Relaxed structures: Mo2C

The amount of Si in Mo2C was varied, by putting it in place of one C atom in cells of 24 and 12 atoms. In each cell the atoms and the lattice relaxed.

Mo2C (Pbcn), relaxed in BEEF-vdW (VASP):
{"group": "Pbcn", "cell": {"a": 4.758, "b": 6.066, "c": 5.224}, "sites": [["C", "4c", 0, 0.3771, 0.75], ["Mo", "8d", 0.2464, 0.1226, 0.5798]]}

Si substituting for C in Mo2C (Pbcn), 12.5% Si, relaxed in r2SCAN (VASP):
24
Lattice="-4.7641 0 -5.3378 4.7744 0 -5.3476 4.7692 -6.1032 -0.0049" pbc="T T T"
Mo 3.509 -3.73 -8.632
Mo -1.123 -0.699 -8.438
Mo 5.97 -5.498 -7.694
Mo 1.213 -2.312 -7.571
C 0.006 -3.822 -6.678
Si 4.776 -3.734 -6.683
C -2.385 -0.754 -6.679
C 2.398 -0.754 -6.678
Mo 8.389 -5.39 -5.774
Mo -1.2 -2.312 -5.786
Mo 3.581 -5.498 -5.673
Mo 3.39 -2.242 -5.559
Mo 1.208 -3.817 -4.941
Mo -3.603 -0.758 -4.922
Mo 1.136 -0.699 -4.919
Mo 6.043 -3.73 -4.735
C 0.02 -2.271 -4.069
C 2.389 -5.373 -4.009
C 7.158 -5.37 -4.014
C 4.757 -2.271 -3.95
Mo 3.569 -3.817 -3.078
Mo -1.158 -0.758 -3.087
Mo 1.387 -2.242 -2.46
Mo 5.926 -5.39 -2.255

Si substituting for C in Mo2C (Pbcn), 12.5% Si, relaxed in PBEsol (VASP):
24
Lattice="-4.7474 0 -5.2986 4.7542 0 -5.3052 4.7508 -6.0568 -0.0033" pbc="T T T"
Mo 3.498 -3.719 -8.57
Mo -1.118 -0.693 -8.37
Mo 5.95 -5.443 -7.625
Mo 1.203 -2.292 -7.511
C 0.004 -3.798 -6.627
Si 4.755 -3.683 -6.631
C -2.373 -0.752 -6.63
C 2.381 -0.752 -6.625
Mo 8.345 -5.341 -5.731
Mo -1.194 -2.292 -5.744
Mo 3.56 -5.443 -5.637
Mo 3.375 -2.208 -5.506
Mo 1.197 -3.796 -4.9
Mo -3.583 -0.764 -4.887
Mo 1.127 -0.693 -4.885
Mo 6.012 -3.719 -4.691
C 2.378 -5.336 -3.978
C 7.129 -5.338 -3.981
C 0.016 -2.254 -4.04
C 4.74 -2.254 -3.916
Mo 3.559 -3.796 -3.056
Mo -1.163 -0.764 -3.062
Mo 1.381 -2.208 -2.45
Mo 5.913 -5.341 -2.232

Si substituting for C in Mo2C (Pbcn), 12.5% Si, relaxed in BEEF-vdW (VASP):
24
Lattice="-4.7931 0 -5.3457 4.8028 0 -5.3548 4.798 -6.1161 -0.0046" pbc="T T T"
Mo 3.537 -3.75 -8.647
Mo -1.132 -0.701 -8.448
Mo 6.017 -5.5 -7.698
Mo 1.215 -2.314 -7.58
C 0.006 -3.833 -6.688
Si 4.804 -3.736 -6.692
C -2.396 -0.76 -6.689
C 2.408 -0.76 -6.686
Mo 8.428 -5.392 -5.787
Mo -1.203 -2.314 -5.796
Mo 3.591 -5.5 -5.686
Mo 3.42 -2.233 -5.568
Mo 1.209 -3.831 -4.945
Mo -3.618 -0.77 -4.931
Mo 1.144 -0.701 -4.928
Mo 6.071 -3.75 -4.737
C 0.019 -2.275 -4.077
C 2.403 -5.387 -4.015
C 7.201 -5.386 -4.02
C 4.786 -2.275 -3.953
Mo 3.596 -3.831 -3.085
Mo -1.172 -0.77 -3.09
Mo 1.385 -2.233 -2.462
Mo 5.973 -5.392 -2.252

Si substituting for C in Mo2C (Pbcn), 25% Si, relaxed in r2SCAN (VASP):
12
Lattice="-4.7628 0 0.0117 0.0123 0 -5.4775 0 -6.231 0" pbc="T T T"
Mo -3.63 -0.725 -5.033
Mo -3.484 -3.78 -4.852
C -2.372 -5.467 -4.102
C 0.009 -2.263 -4.108
Mo -1.261 -3.78 -3.353
Mo -1.114 -0.725 -3.172
Mo -3.601 -5.694 -2.434
Mo -3.425 -2.287 -2.429
Si 0.003 -3.923 -1.369
C -2.378 -0.762 -1.364
Mo -1.155 -5.694 -0.293
Mo -1.332 -2.287 -0.298

Si substituting for C in Mo2C (Pbcn), 25% Si, relaxed in PBEsol (VASP):
12
Lattice="-4.7455 0 0.0088 0.0091 0 -5.4327 0 -6.179 0" pbc="T T T"
Mo -3.61 -0.733 -4.995
Mo -3.477 -3.784 -4.812
C -2.366 -5.447 -4.07
C 0.007 -2.26 -4.075
Mo -1.255 -3.784 -3.328
Mo -1.122 -0.733 -3.145
Mo -3.56 -5.61 -2.39
Mo -3.421 -2.245 -2.427
Si 0.002 -3.856 -1.358
C -2.37 -0.766 -1.354
Mo -1.181 -5.61 -0.318
Mo -1.32 -2.245 -0.28

Si substituting for C in Mo2C (Pbcn), 25% Si, relaxed in BEEF-vdW (VASP):
12
Lattice="-4.7939 0 0.0107 0.0112 0 -5.4834 0 -6.2375 0" pbc="T T T"
Mo -3.646 -0.74 -5.039
Mo -3.514 -3.816 -4.857
C -2.389 -5.496 -4.107
C 0.008 -2.28 -4.113
Mo -1.263 -3.816 -3.357
Mo -1.131 -0.74 -3.175
Mo -3.591 -5.664 -2.413
Mo -3.459 -2.269 -2.443
Si 0.003 -3.9 -1.371
C -2.394 -0.772 -1.365
Mo -1.197 -5.664 -0.318
Mo -1.329 -2.269 -0.288
